Relaxed structures: ScSi2NbO8

In ScSi2NbO8, one Si atom in 4 (site 2 of 2) was replaced by Ga or Bi. All runs used one cell of 24 atoms, in which the atoms and the lattice relaxed.

ScSi2NbO8 (I-4), relaxed in HSE06:
{"group": "I-4", "cell": {"a": 4.65, "c": 10.354}, "sites": [["Nb", "2b", 0, 0, 0.5], ["O", "8g", 0.1579, 0.2398, 0.3315], ["O", "8g", 0.1722, 0.7347, 0.9275], ["Sc", "2d", 0, 0.5, 0.75], ["Si", "2a", 0, 0, 0], ["Si", "2c", 0, 0.5, 0.25]]}

Ga substituting for Si (site 2 of 2) in ScSi2NbO8 (I-4), 1 in 4, spin-polarized, relaxed in r2SCAN:
24
Lattice="-2.3646 -2.3651 -5.2207 2.3646 2.3651 -5.2207 4.7097 -4.7107 0" pbc="T T T"
Nb 2.355 -2.355 -10.414
O 3.301 -3.853 -9.642
O 1.408 -0.858 -9.642
Sc 2.353 -4.679 -7.833
Sc 2.356 -0.032 -7.833
O 3.984 -3.528 -6.998
O 0.725 -1.182 -6.998
O 3.208 -5.657 -6.021
O 1.548 -3.588 -5.988
O 3.162 -1.122 -5.988
O 1.502 0.946 -6.021
Si 2.355 -2.355 -5.217
Nb 0 0 -5.232
O 3.587 -3.162 -4.456
O 1.123 -1.549 -4.456
O 3.575 -5.487 -3.46
O 1.135 0.776 -3.46
O 1.189 -3.962 -3.445
O 3.521 -0.748 -3.445
Si 2.401 -4.701 -2.612
Si 2.309 -0.01 -2.612
O 3.147 -3.509 -1.756
O 1.563 -1.202 -1.756
Ga 0 0 -0.012

Ga substituting for Si (site 2 of 2) in ScSi2NbO8 (I-4), 1 in 4, spin-polarized, relaxed in PBEsol:
24
Lattice="-2.3621 -2.3609 -5.1805 2.3621 2.3609 -5.1805 4.7138 -4.7113 0" pbc="T T T"
Nb 2.357 -2.356 -10.333
O 3.305 -3.853 -9.55
O 1.409 -0.859 -9.55
Sc 2.356 -4.679 -7.77
Sc 2.357 -0.032 -7.77
O 3.974 -3.533 -6.932
O 0.74 -1.178 -6.932
O 3.212 -5.659 -5.992
O 1.544 -3.593 -5.953
O 3.169 -1.118 -5.953
O 1.501 0.947 -5.992
Si 2.357 -2.356 -5.176
Nb 0 0 -5.201
O 3.595 -3.169 -4.409
O 1.119 -1.543 -4.409
O 3.584 -5.489 -3.443
O 1.189 -3.952 -3.435
O 3.525 -0.76 -3.435
O 1.129 0.778 -3.443
Si 2.402 -4.7 -2.592
Si 2.312 -0.011 -2.592
O 3.15 -3.5 -1.732
O 1.564 -1.211 -1.732
Ga 0 0 -0.007

Ga substituting for Si (site 2 of 2) in ScSi2NbO8 (I-4), 1 in 4, spin-polarized, relaxed in HSE06:
24
Lattice="-2.3633 -2.3758 -5.2195 2.3633 2.3758 -5.2195 4.6668 -4.6916 0" pbc="T T T"
Nb 2.333 -2.346 -10.399
O 3.272 -3.83 -9.651
O 1.394 -0.862 -9.651
Sc 2.317 -4.667 -7.85
Sc 2.349 -0.024 -7.85
O 3.987 -3.517 -7.003
O 0.68 -1.175 -7.003
O 3.196 -5.635 -6.013
O 1.532 -3.575 -5.985
O 3.135 -1.117 -5.985
O 1.471 0.944 -6.013
Si 2.333 -2.346 -5.207
Nb 0 0 -5.184
O 3.56 -3.157 -4.452
O 1.107 -1.535 -4.452
O 3.544 -5.469 -3.457
O 1.123 0.778 -3.457
O 1.157 -3.956 -3.435
O 3.51 -0.736 -3.435
Si 2.384 -4.665 -2.621
Si 2.283 -0.027 -2.621
O 3.134 -3.49 -1.754
O 1.533 -1.202 -1.754
Ga 0 0 -0.038

Bi substituting for Si (site 2 of 2) in ScSi2NbO8 (I-4), 1 in 4, spin-polarized, relaxed in r2SCAN:
24
Lattice="-2.4756 -2.2992 -5.3436 2.4756 2.2992 -5.3436 5.0145 -4.6628 0" pbc="T T T"
Bi 0 0 -10.401
O 3.246 -3.525 -9.746
O 1.769 -1.137 -9.746
Sc 2.515 -4.465 -7.922
Sc 2.499 -0.198 -7.922
O 4.205 -3.399 -7.337
O 0.81 -1.264 -7.337
O 3.514 -5.526 -6.289
O 1.5 0.863 -6.289
O 1.68 -3.521 -6.057
O 3.334 -1.142 -6.057
Nb 0 0 -5.477
Si 2.507 -2.331 -4.869
O 3.992 -3.219 -4.69
O 1.023 -1.444 -4.69
O 3.738 -5.53 -3.593
O 1.277 0.867 -3.593
O 1.796 -3.457 -3.521
O 3.219 -1.205 -3.521
Si 2.681 -4.592 -2.707
Si 2.334 -0.071 -2.707
O 3.536 -3.568 -1.737
O 1.478 -1.095 -1.737
Nb 2.507 -2.331 -0.3

Bi substituting for Si (site 2 of 2) in ScSi2NbO8 (I-4), 1 in 4, spin-polarized, relaxed in PBEsol:
24
Lattice="-2.4766 -2.3044 -5.3076 2.4766 2.3044 -5.3076 4.9998 -4.6552 0" pbc="T T T"
Bi 0 0 -10.348
O 3.235 -3.508 -9.665
O 1.765 -1.147 -9.665
Sc 2.503 -4.467 -7.878
Sc 2.497 -0.188 -7.878
O 4.189 -3.405 -7.27
O 0.81 -1.25 -7.27
O 3.505 -5.516 -6.268
O 1.495 0.861 -6.268
O 1.665 -3.518 -6.026
O 3.335 -1.137 -6.026
Nb 0 0 -5.454
Si 2.5 -2.328 -4.833
O 3.988 -3.213 -4.645
O 1.011 -1.442 -4.645
O 3.728 -5.535 -3.582
O 1.271 0.88 -3.582
O 1.784 -3.449 -3.489
O 3.216 -1.206 -3.489
Si 2.672 -4.599 -2.683
Si 2.327 -0.057 -2.683
O 3.541 -3.568 -1.713
O 1.458 -1.087 -1.713
Nb 2.5 -2.328 -0.309
